Crystal record: SnGePb3Si3 (Cm)

SnGePb3Si3 was derived from SnGeSi6 (P-42m; itself made from GeSi7 by substitution) by replacing 50% of the Si by Pb in an ordered pattern.

The geometry is from r2SCAN (our DFT code, 500 eV cutoff) under symmetry constraints. Single-point runs followed with WC (GPAW). Values from PBEsol (VASP) and the machine-learned potential PET-OMAD-S follow a separate relaxation.

Computing times, on virtual CPUs of a shared Intel Xeon (Granite Rapids) server
Method | k-points | One run
r2SCAN (our DFT code) | 7×7×7 | not given
r2SCAN (GPAW) | 7×7×7 | 8.5 min on 8 CPUs
PBEsol (VASP) | 7×7×7 | not given
WC (GPAW) | 7×7×7 | 3.7 min on 6 CPUs
SCAN (VASP) | 7×7×7 | not given
PET-OMAD-S | n/a | under 1 s on 1 CPU
One run is the wall time to compute the 8-atom cell from scratch, at fixed geometry with those k-points, plus any analysis of its bands, orbitals and charges, which differs between methods.

The density of states is a broadened average over interpolated bands, and can be 20% or more from the value at the Fermi level itself.

The crystal is monoclinic, Cm (No. 8), with a = 8.779 Å, b = 8.669 Å, c = 6.193 Å, β = 90.5°. Its sites are Pb 2a (0.759, 0, 0.258), 4b (0.002, 0.245, 0.736); Si 4b (0.250, 0.233, 0.484), 2a (0.239, 0, 0.265); Ge 2a (0.016, 0, 0.015); Sn 2a (0.481, 0, 0.022).

Method | Formation energy (eV/atom) | Volume per atom (Å³) | Bulk modulus (GPa) | Density of states within 0.4 eV of E_F (states/eV per atom)
r2SCAN | 0.301 | 29.45 | n/a | 0.12
PBEsol | 0.334 | 29.12 | n/a | 0.18
PET-OMAD-S | 0.316 | 29.15 | 46 | n/a
WC | n/a | n/a | n/a | 0.18

It has no band gap in r2SCAN.

At 0 K, PET-OMAD-S finds no imaginary vibration in a supercell of 64 atoms. In r2SCAN it is unstable against its elements.